CsLaTi2Te6 (P-6m2)

This crystal was derived from CsLaZr2Se6 (P-6m2; itself made from BaZrSe3 by substitution) by replacing Zr by Ti, then replacing Se by Te.

Structure relaxed by PBEsol in the program VASP. Also run on that structure: r2SCAN (VASP). Relaxed separately: the machine-learned potential SevenNet-l3i5.

Computing times, on virtual CPUs of a shared server
Method | k-points | One run
PBEsol (VASP) | 5×5×5 | 3.6 min on 1 CPU
r2SCAN (VASP) | 5×5×5 | 4.2 min on 4 CPUs
SevenNet-l3i5 | n/a | under 1 s on 1 CPU
One run is the wall time to compute the 10-atom cell from scratch, at fixed geometry with those k-points, plus any analysis of its bands, orbitals and charges, which differs between methods.

A machine-learned potential finds that this structure, once disturbed, distorts and gains at least 79 meV per atom. The density of states is a broadened average over interpolated bands, and can be 20% or more from the value at the Fermi level itself.

data_CsLaTi2Te6
_symmetry_space_group_name_H-M 'P-6m2'
_symmetry_Int_Tables_number 187
_cell_length_a 7.476
_cell_length_b 7.476
_cell_length_c 6.096
_cell_angle_alpha 90
_cell_angle_beta 90
_cell_angle_gamma 120
loop_
_atom_site_label
_atom_site_fract_x
_atom_site_fract_y
_atom_site_fract_z
Te1 0.3433 0.1716 0.5
Te2 0.1812 0.3623 0
Ti1 0 0 0.2413
Cs1 0.6667 0.3333 0
La1 0.3333 0.6667 0.5

Property | PBEsol | SevenNet-l3i5 | r2SCAN
Formation energy (eV/atom) | −0.846 | −0.892 | n/a
Volume per atom (Å³) | 29.50 | 30.69 | n/a
Density of states at E_F (states/eV per atom) | 0.53 | n/a | 0.47

It has no band gap in PBEsol, and the states at the Fermi level are mainly Te p and Ti d.

At 0 K, SevenNet-l3i5 finds it unstable, with imaginary vibration at the zone centre (down to 56i cm⁻¹).